Relaxed structures: Sn

Films of Sn with (100) faces were cut to different thicknesses. Each has the bulk's composition, and bare surfaces. The in-plane lattice was held at the bulk's, and all atoms relaxed.

The (100) surface of Sn (I41/amd), 5.9 Å film, relaxed in PBE (GPAW):
4
Lattice="3.2199 0 0 0 5.9142 0 0 0 15.9661" pbc="T T F"
Sn 1.208 0 6.638
Sn 1.207 2.957 6.638
Sn 2.817 0 9.328
Sn 2.817 2.957 9.328

The (100) surface of Sn (I41/amd), 8.9 Å film, relaxed in PBE (GPAW):
6
Lattice="3.2199 0 0 0 5.9142 0 0 0 18.9321" pbc="T T F"
Sn 1.513 0 6.629
Sn 0.902 2.957 6.629
Sn 0.075 0 9.466
Sn 2.34 2.957 9.466
Sn 1.513 0 12.303
Sn 0.902 2.957 12.303

The (100) surface of Sn (I41/amd), 11.9 Å film, relaxed in PBE (GPAW):
8
Lattice="3.2199 0 0 0 5.9142 0 0 0 21.8982" pbc="T T F"
Sn 0.611 0 6.45
Sn 1.804 2.957 6.45
Sn 0.204 0 9.428
Sn 2.21 2.957 9.428
Sn 0.601 0 12.47
Sn 1.814 2.957 12.47
Sn 0.194 0 15.449
Sn 2.221 2.957 15.449

The (100) surface of Sn (I41/amd), 14.8 Å film, relaxed in PBE (GPAW):
10
Lattice="3.2199 0 0 0 5.9142 0 0 0 24.8643" pbc="T T F"
Sn 0.638 0 6.399
Sn 1.777 2.957 6.399
Sn 0.163 0 9.408
Sn 2.251 2.957 9.408
Sn 0.651 0 12.432
Sn 1.764 2.957 12.432
Sn 0.163 0 15.456
Sn 2.251 2.957 15.456
Sn 0.638 0 18.465
Sn 1.777 2.957 18.465
